Relaxed structures: Fe5Co

Films of Fe5Co with (11-20) faces were cut to different thicknesses. Each has the bulk's composition, and bare surfaces. Indices refer to the conventional cell of the ordered crystal (P-3m1). On the cubic axes of the simpler crystal in which Fe and Co aren't told apart, (11-20) is of the type {110}. The in-plane lattice was held at the bulk's, and all atoms relaxed.

Fe5Co (P-3m1), spin-polarized, relaxed in PBEsol:
{"group": "P-3m1", "cell": {"a": 3.959, "c": 4.853}, "sites": [["Co", "1b", 0, 0, 0.5], ["Fe", "1a", 0, 0, 0], ["Fe", "2d", "1/3", "2/3", 0.1652], ["Fe", "2d", "1/3", "2/3", 0.6665]]}

Fe5Co (P-3m1), spin-polarized, relaxed in r2SCAN:
{"group": "P-3m1", "cell": {"a": 4.03, "c": 4.914}, "sites": [["Co", "1b", 0, 0, 0.5], ["Fe", "1a", 0, 0, 0], ["Fe", "2d", "1/3", "2/3", 0.1611], ["Fe", "2d", "1/3", "2/3", 0.6622]]}

The (11-20) surface of Fe5Co (P-3m1), 4.0 Å film, spin-polarized, relaxed in PBEsol:
12
Lattice="4.8534 0 0 0 6.8564 0 0 0 14.9793" pbc="T T F"
Fe 4.05 1.142 6.5
Fe 1.601 1.185 6.517
Fe 0 3.428 6.544
Fe 0.803 5.714 6.5
Fe 3.253 5.671 6.517
Co 2.427 3.428 6.64
Co 2.427 0 8.339
Fe 0 0 8.435
Fe 3.253 2.243 8.462
Fe 0.803 2.286 8.48
Fe 1.601 4.613 8.462
Fe 4.05 4.57 8.48

The (11-20) surface of Fe5Co (P-3m1), 4.0 Å film, spin-polarized, relaxed in r2SCAN:
12
Lattice="4.9116 0 0 0 6.9805 0 0 0 14.9793" pbc="T T F"
Fe 4.123 1.143 6.468
Fe 1.644 1.21 6.505
Fe 0 3.49 6.512
Fe 0.789 5.838 6.468
Fe 3.268 5.771 6.505
Co 2.456 3.49 6.621
Co 2.456 0 8.358
Fe 0 0 8.467
Fe 0.789 2.347 8.511
Fe 3.268 2.28 8.474
Fe 4.123 4.633 8.511
Fe 1.644 4.7 8.474

The (11-20) surface of Fe5Co (P-3m1), 5.9 Å film, spin-polarized, relaxed in PBEsol:
18
Lattice="4.8534 0 0 0 6.8564 0 0 0 16.9586" pbc="T T F"
Fe 4.056 1.127 6.481
Fe 1.623 1.16 6.507
Fe 0 3.428 6.497
Fe 0.798 5.73 6.481
Fe 3.23 5.697 6.507
Co 2.427 3.428 6.586
Fe 0 0 8.479
Co 2.427 0 8.479
Fe 0.796 2.282 8.479
Fe 3.243 2.272 8.479
Fe 1.611 4.584 8.479
Fe 4.058 4.574 8.479
Co 2.427 3.428 10.373
Fe 4.056 1.127 10.477
Fe 1.623 1.16 10.452
Fe 0 3.428 10.461
Fe 0.798 5.73 10.477
Fe 3.23 5.697 10.452

The (11-20) surface of Fe5Co (P-3m1), 5.9 Å film, spin-polarized, relaxed in r2SCAN:
18
Lattice="4.9116 0 0 0 6.9805 0 0 0 16.9586" pbc="T T F"
Fe 4.121 1.134 6.432
Fe 0.791 5.846 6.432
Fe 1.654 1.191 6.483
Fe 0 3.49 6.476
Fe 3.257 5.789 6.483
Co 2.456 3.49 6.56
Fe 0 0 8.479
Co 2.456 0 8.479
Fe 0.787 2.32 8.479
Fe 3.264 2.313 8.479
Fe 1.648 4.668 8.479
Fe 4.125 4.66 8.479
Co 2.456 3.49 10.398
Fe 4.121 1.134 10.527
Fe 1.654 1.191 10.476
Fe 0 3.49 10.482
Fe 0.791 5.846 10.527
Fe 3.257 5.789 10.476

The (11-20) surface of Fe5Co (P-3m1), 7.9 Å film, spin-polarized, relaxed in PBEsol:
24
Lattice="4.8534 0 0 0 6.8564 0 0 0 18.9378" pbc="T T F"
Fe 4.052 1.133 6.496
Fe 1.621 1.158 6.518
Fe 0 3.428 6.508
Fe 0.801 5.723 6.496
Fe 3.232 5.698 6.518
Co 2.427 3.428 6.582
Fe 0 0 8.469
Co 2.427 0 8.471
Fe 0.799 2.285 8.47
Fe 3.238 2.278 8.473
Fe 1.615 4.578 8.473
Fe 4.055 4.571 8.47
Fe 1.615 1.15 10.465
Fe 4.055 1.143 10.468
Fe 0 3.428 10.469
Co 2.427 3.428 10.467
Fe 0.799 5.713 10.468
Fe 3.238 5.707 10.465
Fe 0 0 12.43
Co 2.427 0 12.356
Fe 0.801 2.295 12.442
Fe 3.232 2.27 12.42
Fe 1.621 4.586 12.42
Fe 4.052 4.561 12.442

The (11-20) surface of Fe5Co (P-3m1), 7.9 Å film, spin-polarized, relaxed in r2SCAN:
24
Lattice="4.9116 0 0 0 6.9805 0 0 0 18.9378" pbc="T T F"
Fe 4.12 1.14 6.411
Fe 0.791 5.841 6.411
Fe 1.656 1.191 6.476
Fe 0 3.49 6.459
Co 2.456 3.49 6.547
Fe 3.256 5.79 6.476
Fe 0 0 8.452
Co 2.456 0 8.458
Fe 0.788 2.326 8.455
Fe 3.26 2.316 8.456
Fe 1.652 4.665 8.456
Fe 4.124 4.654 8.455
Fe 1.652 1.175 10.481
Fe 4.124 1.164 10.483
Fe 0 3.49 10.486
Co 2.456 3.49 10.48
Fe 0.788 5.817 10.483
Fe 3.26 5.806 10.481
Co 2.456 0 12.391
Fe 0 0 12.478
Fe 3.256 2.299 12.462
Fe 0.791 2.351 12.527
Fe 4.12 4.63 12.527
Fe 1.656 4.681 12.462
